Relaxed structures: Sn2Zr3Se8

In Sn2Zr3Se8, one Sn atom in 4 was replaced by Li, Ga or Ge. All runs used one cell of 26 atoms, in which the atoms and the lattice relaxed.

Sn2Zr3Se8 (C2/m), relaxed in PBEsol:
{"group": "C2/m", "cell": {"a": 14.402, "b": 7.612, "c": 6.684, "beta": 107.02}, "sites": [["Se", "4i", 0.1101, 0, 0.3982], ["Se", "4i", 0.1174, 0.5, 0.4395], ["Se", "8j", 0.1122, 0.2437, 0.9016], ["Sn", "4i", 0.2482, 0.5, 0.1671], ["Zr", "2a", 0, 0, 0], ["Zr", "4h", 0, 0.2611, 0.5]]}

Sn2Zr3Se8 (C2/m), relaxed in r2SCAN0:
{"group": "C2/m", "cell": {"a": 15.085, "b": 7.774, "c": 6.743, "beta": 106.71}, "sites": [["Se", "4i", 0.1044, 0, 0.3969], ["Se", "4i", 0.1082, 0.5, 0.4281], ["Se", "8j", 0.1067, 0.2424, 0.9013], ["Sn", "4i", 0.2207, 0, 0.8151], ["Zr", "2a", 0, 0, 0], ["Zr", "4h", 0, 0.2689, 0.5]]}

Li substituting for Sn in Sn2Zr3Se8 (C2/m), 1 in 4, relaxed in PBEsol:
26
Lattice="0 -7.611 0 -7.0211 3.8055 -0.0346 3.7636 0 -12.723" pbc="T T T"
Zr -3.272 -3.805 -12.685
Se 1.965 -5.746 -12.053
Se 1.965 -1.865 -12.053
Sn -0.181 0 -11.726
Se -2.395 -3.805 -10.232
Se -2.369 0 -9.905
Zr -4.189 -1.82 -9.5
Zr -4.189 1.82 -9.5
Se 1.055 -3.805 -8.994
Se 1.051 0 -8.892
Li -1.209 -3.805 -7.379
Se -3.257 -2.039 -7.035
Se -3.257 2.039 -7.035
Zr 1.874 0 -6.353
Se 0.076 -5.734 -5.787
Se 0.076 -1.877 -5.787
Sn -2.067 0 -5.46
Se -4.289 -3.805 -3.857
Se -4.301 0 -3.671
Zr 0.905 -5.666 -3.262
Zr 0.905 -1.945 -3.262
Se -0.842 -3.805 -2.77
Se -0.847 0 -2.56
Sn -3.142 -3.805 -1.033
Se -5.265 -1.943 -0.709
Se -5.265 1.943 -0.709

Li substituting for Sn in Sn2Zr3Se8 (C2/m), 1 in 4, relaxed in HSE06:
26
Lattice="0 -7.7037 0 -7.0903 3.8519 -0.0954 3.6918 0 -12.9592" pbc="T T T"
Zr -3.392 -3.852 -13.005
Se 1.915 -5.808 -12.273
Se 1.915 -1.896 -12.273
Sn -0.138 0 -11.907
Se -2.573 -3.852 -10.508
Se -2.562 0 -10.15
Zr 2.752 -5.687 -9.683
Zr 2.752 -2.016 -9.683
Se 1.008 -3.852 -9.099
Se 0.973 0 -9.024
Li -1.077 -3.852 -7.336
Se -3.313 -2.195 -7.282
Se -3.313 2.195 -7.282
Zr 1.738 0 -6.446
Sn -2.415 0 -5.867
Se -0.044 -5.866 -5.806
Se -0.044 -1.838 -5.806
Se -4.369 -3.852 -4.044
Se -4.306 0 -3.835
Zr 0.908 -5.743 -3.29
Zr 0.908 -1.96 -3.29
Se -0.762 -3.852 -2.8
Se -0.808 0 -2.559
Sn -3.283 -3.852 -1.149
Se -5.311 -1.959 -0.8
Se -5.311 1.959 -0.8

Ga substituting for Sn in Sn2Zr3Se8 (C2/m), 1 in 4, relaxed in PBEsol:
26
Lattice="0 -7.5773 0 -7.0559 3.7886 -0.0718 3.7189 0 -12.7463" pbc="T T T"
Zr 3.69 0 -12.715
Se 1.902 -5.707 -12.083
Se 1.902 -1.871 -12.083
Sn -0.221 0 -11.734
Se -2.525 -3.789 -10.278
Se -2.561 0 -10.076
Zr 2.74 -5.626 -9.524
Zr 2.74 -1.951 -9.524
Se 0.942 -3.789 -8.981
Se 0.952 0 -8.876
Ga -1.228 -3.789 -7.383
Se -3.242 -2.038 -7.125
Se -3.242 2.038 -7.125
Zr -5.163 -3.789 -6.429
Se 0.136 -5.689 -5.789
Se 0.136 -1.888 -5.789
Sn -2.023 0 -5.431
Se -4.328 -3.789 -3.904
Se -4.315 0 -3.658
Zr 0.92 -5.618 -3.218
Zr 0.92 -1.96 -3.218
Se -0.884 -3.789 -2.853
Se -0.856 0 -2.55
Sn -3.181 -3.789 -1.083
Se -5.311 -1.923 -0.718
Se -5.311 1.923 -0.718

Ga substituting for Sn in Sn2Zr3Se8 (C2/m), 1 in 4, relaxed in r2SCAN:
26
Lattice="0 -7.7036 0 -7.0915 3.8518 -0.0815 3.723 0 -13.0359" pbc="T T T"
Zr 3.655 0 -13.022
Se 1.87 -5.817 -12.323
Se 1.87 -1.887 -12.323
Sn -0.297 0 -12.056
Se -2.591 -3.852 -10.585
Se -2.604 0 -10.294
Zr 2.752 -5.722 -9.746
Zr 2.752 -1.981 -9.746
Se 0.93 -3.852 -9.217
Se 0.991 0 -9.036
Ga -1.012 -3.852 -7.386
Se -3.218 -2.104 -7.339
Se -3.218 2.104 -7.339
Zr -5.153 -3.852 -6.589
Se 0.125 -5.836 -5.882
Se 0.125 -1.867 -5.882
Sn -2.178 0 -5.66
Se -4.384 -3.852 -4.02
Se -4.366 0 -3.744
Zr 0.911 -5.706 -3.283
Zr 0.911 -1.997 -3.283
Se -0.877 -3.852 -2.926
Se -0.845 0 -2.586
Sn -3.191 -3.852 -1.08
Se -5.352 -1.976 -0.767
Se -5.352 1.976 -0.767

Ge substituting for Sn in Sn2Zr3Se8 (C2/m), 1 in 4, relaxed in PBEsol:
26
Lattice="0 -7.6068 0 -7.1903 3.8034 -0.0113 3.8991 0 -12.7167" pbc="T T T"
Zr -3.272 -3.803 -12.708
Se 2.106 -5.75 -12.086
Se 2.106 -1.857 -12.086
Sn -0.05 0 -11.658
Se -2.43 -3.803 -10.156
Se -2.445 0 -9.934
Zr 2.914 -5.6 -9.531
Zr 2.914 -2.007 -9.531
Se 1.157 -3.803 -9.008
Se 1.157 0 -8.902
Ge -1.689 -3.803 -7.548
Se -3.402 -1.984 -6.979
Se -3.402 1.984 -6.979
Zr 1.879 0 -6.33
Se 0.152 -5.697 -5.778
Se 0.152 -1.91 -5.778
Sn -1.852 0 -5.285
Se -4.419 -3.803 -3.837
Se -4.4 0 -3.608
Zr -6.204 -1.811 -3.218
Zr -6.204 1.811 -3.218
Se -0.82 -3.803 -2.792
Se -0.796 0 -2.52
Sn -3.242 -3.803 -1.071
Se -5.374 -1.948 -0.639
Se -5.374 1.948 -0.639

Ge substituting for Sn in Sn2Zr3Se8 (C2/m), 1 in 4, relaxed in r2SCAN:
26
Lattice="0 -7.783 0 -7.4153 3.8915 -0.0253 3.9965 0 -12.8801" pbc="T T T"
Zr -3.407 -3.891 -12.901
Se 2.176 -5.903 -12.257
Se 2.176 -1.88 -12.257
Sn 0.169 0 -11.733
Se -2.601 -3.891 -10.308
Se -2.624 0 -10.134
Zr 2.986 -5.693 -9.669
Zr 2.986 -2.09 -9.669
Se 1.226 -3.891 -9.16
Se 1.227 0 -9.012
Ge -1.961 -3.891 -7.721
Se -3.568 -2.045 -7.102
Se -3.568 2.045 -7.102
Zr 1.946 0 -6.406
Se 0.195 -5.873 -5.822
Se 0.195 -1.91 -5.822
Sn -1.731 0 -5.306
Se -4.608 -3.891 -3.893
Se -4.601 0 -3.679
Zr -6.393 -1.812 -3.249
Zr -6.393 1.812 -3.249
Se -0.767 -3.891 -2.771
Se -0.766 0 -2.56
Sn -3.58 -3.891 -1.149
Se -5.578 -2.012 -0.64
Se -5.578 2.012 -0.64

Ge substituting for Sn in Sn2Zr3Se8 (C2/m), 1 in 4, relaxed in r2SCAN0:
26
Lattice="0 -7.7689 0 -7.5626 3.8845 -0.0842 3.9722 0 -12.8281" pbc="T T T"
Zr -3.584 -3.884 -12.901
Se 2.168 -5.884 -12.213
Se 2.168 -1.885 -12.213
Sn 0.273 0 -11.665
Se -2.776 -3.884 -10.321
Se -2.805 0 -10.169
Zr 2.978 -5.672 -9.626
Zr 2.978 -2.097 -9.626
Se 1.225 -3.884 -9.107
Se 1.209 0 -8.977
Ge -2.151 -3.884 -7.736
Se -3.731 -2.045 -7.126
Se -3.731 2.045 -7.126
Zr 1.952 0 -6.391
Se 0.193 -5.865 -5.81
Se 0.193 -1.904 -5.81
Sn -1.666 0 -5.275
Se -4.776 -3.884 -3.934
Se -4.782 0 -3.75
Zr -6.559 -1.794 -3.294
Zr -6.559 1.794 -3.294
Se -0.767 -3.884 -2.745
Se -0.777 0 -2.556
Sn -3.861 -3.884 -1.227
Se -5.75 -2.001 -0.691
Se -5.75 2.001 -0.691

Ge substituting for Sn in Sn2Zr3Se8 (C2/m), 1 in 4, relaxed in HSE06:
26
Lattice="0 -7.7596 0 -7.4835 3.8798 -0.0601 3.9721 0 -12.8552" pbc="T T T"
Zr -3.502 -3.88 -12.907
Se 2.162 -5.877 -12.237
Se 2.162 -1.883 -12.237
Sn 0.209 0 -11.702
Se -2.697 -3.88 -10.324
Se -2.722 0 -10.16
Zr 2.972 -5.674 -9.648
Zr 2.972 -2.086 -9.648
Se 1.218 -3.88 -9.135
Se 1.21 0 -8.992
Ge -2.052 -3.88 -7.73
Se -3.654 -2.036 -7.119
Se -3.654 2.036 -7.119
Zr 1.941 0 -6.397
Se 0.19 -5.852 -5.817
Se 0.19 -1.908 -5.817
Sn -1.709 0 -5.295
Se -4.691 -3.88 -3.922
Se -4.692 0 -3.721
Zr -6.473 -1.804 -3.276
Zr -6.473 1.804 -3.276
Se -0.767 -3.88 -2.758
Se -0.772 0 -2.556
Sn -3.712 -3.88 -1.19
Se -5.661 -1.998 -0.671
Se -5.661 1.998 -0.671
